Computed properties of Co3PdNi4 (Cm)

The starting structure is that of Ni (Fm-3m), with 3/8 of the Ni replaced by Co and 1/8 of the Ni replaced by Pd in one ordered arrangement.

How was it computed?
Structure relaxed by PBEsol in a DFT program. Also run on that structure: the hybrid HSE06. Relaxed separately: the machine-learned potential PET-OMat-S.

Computing times, on virtual CPUs of a shared AMD EPYC server
Method | k-points | One run
PBEsol | 16×9×16 | 4.1 min on 4 CPUs
r2SCAN | 16×9×16 | 1.8 min on 8 CPUs
HSE06 | 13×7×13 | 6 min on 16 CPUs
HISS | 13×7×13 | 7.5 min on 16 CPUs
PET-OMat-S | n/a | under 1 s on 1 CPU
PBEsol+DMFT (w2dynamics) | 14×8×14 | not given
One run is the wall time to compute the 8-atom cell from scratch, at fixed geometry with those k-points, plus any analysis of its bands, orbitals and charges, which differs between methods. DMFT's k-points and times are for primitive cells, which can have fewer atoms, and one run covers its bands and all the iterations of its loop.

HSE06 tends to make a metal's bands too wide and its moments too large, so a GGA is often nearer to measurement. The density of states is a broadened average over interpolated bands, and can be 20% or more from the value at the Fermi level itself. The spins were started parallel, and another order may lie lower.

Where are the atoms?
data_Co3PdNi4
_symmetry_space_group_name_H-M 'Cm'
_symmetry_Int_Tables_number 8
_cell_length_a 16.295
_cell_length_b 2.504
_cell_length_c 4.34
_cell_angle_alpha 90
_cell_angle_beta 95.16
_cell_angle_gamma 90
loop_
_atom_site_label
_atom_site_fract_x
_atom_site_fract_y
_atom_site_fract_z
Co1 0.2525 0 0.7615
Co2 0.6273 0 0.8763
Co3 0.3746 0 0.1213
Ni1 0.9971 0 0.9909
Ni2 0.4952 0 0.5003
Ni3 0.8738 0 0.6257
Ni4 0.755 0 0.2485
Pd1 0.1244 0 0.3754

What does the calculation predict?
Property | PBEsol | HSE06 | PET-OMat-S
Formation energy (eV/atom) | 0.048 | n/a | 0.042
Spin moment per atom (μB) | 1.01 | 1.22 | n/a
Volume per atom (Å³) | 11.02 | n/a | 11.44
Bulk modulus (GPa) | n/a | n/a | 171
Density of states at E_F (states/eV per atom) | 1.15 | 0.24 | n/a

It has no band gap in PBEsol, and the states at the Fermi level are mainly Ni d and Co d. It has none in HSE06 or HISS either. Dynamical mean-field theory (PBEsol+DMFT in w2dynamics; U = 7.3 eV and J = 0.88 eV on Co d; U = 8.5 eV and J = 0.93 eV on Ni d; U = 5.1 eV and J = 0.7 eV on Pd d) describes the paramagnet at 600 K. Such results depend on U and J. The paramagnet is a metal whose quasiparticles are damped, so its mass enhancement is rough. It has a mass enhancement of 2.7 and unscreened d moments of up to 1.2 μB.

What is known of its stability?
At 0 K, PET-OMat-S finds no imaginary vibration in a supercell of 64 atoms. In PBEsol it is unstable against its elements.